Relaxed structures: SnSe2

Hydrostatic pressure was applied to SnSe2. The atoms and the lattice relaxed at each pressure.

SnSe2 (P-3m1), relaxed in PBE+rVV10L (VASP):
{"group": "P-3m1", "cell": {"a": 3.86, "c": 6.221}, "sites": [["Se", "2d", "1/3", "2/3", 0.2571], ["Sn", "1a", 0, 0, 0]]}

SnSe2 (P-3m1), at 2 GPa, relaxed in PBE+D3(BJ) (GPAW):
{"group": "P-3m1", "cell": {"a": 3.807, "c": 5.774}, "sites": [["Se", "2d", "1/3", "2/3", 0.2752], ["Sn", "1a", 0, 0, 0]]}

SnSe2 (P-3m1), at 2 GPa, relaxed in LDA (CP2K):
{"group": "P-3m1", "cell": {"a": 3.788, "c": 5.668}, "sites": [["Se", "2d", "1/3", "2/3", 0.2759], ["Sn", "1a", 0, 0, 0]]}

SnSe2 (P-3m1), at 4 GPa, relaxed in PBE+D3(BJ) (GPAW):
{"group": "P-3m1", "cell": {"a": 3.781, "c": 5.641}, "sites": [["Se", "2d", "1/3", "2/3", 0.2812], ["Sn", "1a", 0, 0, 0]]}

SnSe2 (P-3m1), at 4 GPa, relaxed in LDA (CP2K):
{"group": "P-3m1", "cell": {"a": 3.777, "c": 5.474}, "sites": [["Se", "2d", "1/3", "2/3", 0.2852], ["Sn", "1a", 0, 0, 0]]}

SnSe2 (P-3m1), at 6 GPa, relaxed in PBE+D3(BJ) (GPAW):
{"group": "P-3m1", "cell": {"a": 3.768, "c": 5.479}, "sites": [["Se", "2d", "1/3", "2/3", 0.2895], ["Sn", "1a", 0, 0, 0]]}

SnSe2 (P-3m1), at 6 GPa, relaxed in LDA (CP2K):
{"group": "P-3m1", "cell": {"a": 3.759, "c": 5.369}, "sites": [["Se", "2d", "1/3", "2/3", 0.2903], ["Sn", "1a", 0, 0, 0]]}

SnSe2 (P-3m1), at 8 GPa, relaxed in PBE+D3(BJ) (GPAW):
{"group": "P-3m1", "cell": {"a": 3.744, "c": 5.417}, "sites": [["Se", "2d", "1/3", "2/3", 0.2925], ["Sn", "1a", 0, 0, 0]]}

SnSe2 (P-3m1), at 8 GPa, relaxed in PBE+rVV10L (VASP):
{"group": "P-3m1", "cell": {"a": 3.771, "c": 5.476}, "sites": [["Se", "2d", "1/3", "2/3", 0.2909], ["Sn", "1a", 0, 0, 0]]}

SnSe2 (P-3m1), at 8 GPa, relaxed in r2SCAN+rVV10 (VASP):
{"group": "P-3m1", "cell": {"a": 3.731, "c": 5.624}, "sites": [["Se", "2d", "1/3", "2/3", 0.2792], ["Sn", "1a", 0, 0, 0]]}

SnSe2 (P-3m1), at 8 GPa, relaxed in LDA (CP2K):
{"group": "P-3m1", "cell": {"a": 3.739, "c": 5.303}, "sites": [["Se", "2d", "1/3", "2/3", 0.2937], ["Sn", "1a", 0, 0, 0]]}
